Relaxed structures: ZnCdSe2

In ZnCdSe2, one Zn atom in 8 (site 1 of 2) was replaced by Al or Ga. All runs used one cell of 32 atoms, in which the atoms and the lattice relaxed.

Al substituting for Zn (site 1 of 2) in ZnCdSe2 (P3m1), 1 in 8, relaxed in r2SCAN (VASP):
{"group": "P3m1", "cell": {"a": 8.358, "c": 13.827}, "sites": [["Al", "1a", 0, 0, 0.2589], ["Cd", "1a", 0, 0, 0.7423], ["Cd", "1b", "1/3", "2/3", 0.0085], ["Cd", "3d", 0.3312, 0.1656, 0.0097], ["Cd", "3d", 0.5004, 0.0008, 0.7443], ["Se", "1a", 0, 0, 0.4349], ["Se", "1a", 0, 0, 0.9341], ["Se", "1b", "1/3", "2/3", 0.2021], ["Se", "1b", "1/3", "2/3", 0.6706], ["Se", "3d", 0.0012, 0.5006, 0.4379], ["Se", "3d", 0.3271, 0.1635, 0.2054], ["Se", "3d", 0.3334, 0.1667, 0.6681], ["Se", "3d", 0.5007, 0.0014, 0.9365], ["Zn", "1b", "1/3", "2/3", 0.4937], ["Zn", "3d", 0.0072, 0.5036, 0.2607], ["Zn", "3d", 0.3392, 0.1696, 0.4913]]}

Al substituting for Zn (site 1 of 2) in ZnCdSe2 (P3m1), 1 in 8, relaxed in PBE (VASP):
{"group": "P3m1", "cell": {"a": 8.464, "c": 13.953}, "sites": [["Al", "1a", 0, 0, 0.2581], ["Cd", "1a", 0, 0, 0.7419], ["Cd", "1b", "1/3", "2/3", 0.007], ["Cd", "3d", 0.3309, 0.1654, 0.009], ["Cd", "3d", 0.5008, 0.0015, 0.7441], ["Se", "1a", 0, 0, 0.4345], ["Se", "1a", 0, 0, 0.9342], ["Se", "1b", "1/3", "2/3", 0.201], ["Se", "1b", "1/3", "2/3", 0.6726], ["Se", "3d", 0.0016, 0.5008, 0.4385], ["Se", "3d", 0.3268, 0.1634, 0.2049], ["Se", "3d", 0.3333, 0.1667, 0.6689], ["Se", "3d", 0.5009, 0.0017, 0.9368], ["Zn", "1b", "1/3", "2/3", 0.4953], ["Zn", "3d", 0.0085, 0.5043, 0.2608], ["Zn", "3d", 0.3389, 0.1694, 0.4911]]}

Ga substituting for Zn (site 1 of 2) in ZnCdSe2 (P3m1), 1 in 8, relaxed in r2SCAN (VASP):
{"group": "P3m1", "cell": {"a": 8.365, "c": 13.776}, "sites": [["Cd", "1a", 0, 0, 0.7457], ["Cd", "1b", "1/3", "2/3", 0.0116], ["Cd", "3d", 0.336, 0.168, 0.0094], ["Cd", "3d", 0.5002, 0.0003, 0.7431], ["Ga", "1a", 0, 0, 0.2537], ["Se", "1a", 0, 0, 0.4388], ["Se", "1a", 0, 0, 0.9378], ["Se", "1b", "1/3", "2/3", 0.2046], ["Se", "1b", "1/3", "2/3", 0.6699], ["Se", "3d", 0.0005, 0.5003, 0.4383], ["Se", "3d", 0.0014, 0.5007, 0.9351], ["Se", "3d", 0.3322, 0.1661, 0.6697], ["Se", "3d", 0.3436, 0.1718, 0.203], ["Zn", "1b", "1/3", "2/3", 0.4925], ["Zn", "3d", 0.0013, 0.5007, 0.2602], ["Zn", "3d", 0.3354, 0.1677, 0.4918]]}

Ga substituting for Zn (site 1 of 2) in ZnCdSe2 (P3m1), 1 in 8, relaxed in PBE (VASP):
{"group": "P3m1", "cell": {"a": 8.471, "c": 13.919}, "sites": [["Cd", "1a", 0, 0, 0.7452], ["Cd", "1b", "1/3", "2/3", 0.0111], ["Cd", "3d", 0.3356, 0.1678, 0.0084], ["Cd", "3d", 0.5, 0, 0.7433], ["Ga", "1a", 0, 0, 0.2543], ["Se", "1a", 0, 0, 0.4395], ["Se", "1a", 0, 0, 0.9376], ["Se", "1b", "1/3", "2/3", 0.2042], ["Se", "1b", "1/3", "2/3", 0.6706], ["Se", "3d", 0.0004, 0.5002, 0.4383], ["Se", "3d", 0.0015, 0.5007, 0.9356], ["Se", "3d", 0.3325, 0.1663, 0.6707], ["Se", "3d", 0.3421, 0.171, 0.2024], ["Zn", "1b", "1/3", "2/3", 0.4925], ["Zn", "3d", 0.0013, 0.5006, 0.2595], ["Zn", "3d", 0.3357, 0.1679, 0.4923]]}
